MgAl2ZrO6 (R32)

MgAl2ZrO6 was derived from SrAl2ZrO6 (R32; itself made from LaAlO3 by substitution) by replacing Sr by Mg.

PBE: plane-wave DFT (VASP), gave the structure
HSE06@PBE: hybrid DFT (GPAW), at the PBE geometry
MACE-MPA-0: machine-learned potential, relaxed for itself

Computing times, on virtual CPUs of a shared server
Method | k-points | One run
PBE (VASP) | 6×6×6 | not given
HSE06@PBE (GPAW) | 3×3×3 | 2 min on 2 CPUs
MACE-MPA-0 | n/a | under 1 s on 1 CPU
One run is the wall time to compute the 10-atom cell from scratch, at fixed geometry with those k-points, plus any analysis of its bands, orbitals and charges, which differs between methods.

A machine-learned potential finds that this structure, once disturbed, distorts and gains at least 37 meV per atom.

The crystal is trigonal (R32). Its primitive cell in extended XYZ format, in Å:
10
Lattice="2.5736 1.4859 4.2159 -2.5736 1.4859 4.2159 0 -2.9718 4.2159" pbc="T T T"
O 1.566 -0.259 4.216
O -1.008 -1.226 4.216
O -0.558 1.486 4.216
O 1.006 1.743 6.324
O -2.013 0 6.324
O 1.006 -1.743 6.324
Al 0 0 9.52
Al 0 0 3.128
Mg 0 0 6.324
Zr 0 0 0

Mg has 3 O at 2.01 Å; Zr has 3 O at 2.02 Å; Al has 6 O at 1.89 to 1.92 Å.

Property | Method and value
Band gap (eV) | PBE gives 3.74, HSE06@PBE gives 5.61
Formation energy (eV/atom) | PBE gives −2.968, MACE-MPA-0 gives −3.081
Volume per atom (Å³) | PBE gives 9.67, MACE-MPA-0 gives 9.70
Harmonic-mean electron mass (m_e) | PBE gives 0.663
Harmonic-mean hole mass (m_e) | PBE gives 0.87

In PBE the gap is direct; the valence edge is mainly O p; the conduction edge is mainly Zr d.

At 0 K, MACE-MPA-0 finds it unstable, with imaginary vibration at the zone centre (down to 203i cm⁻¹).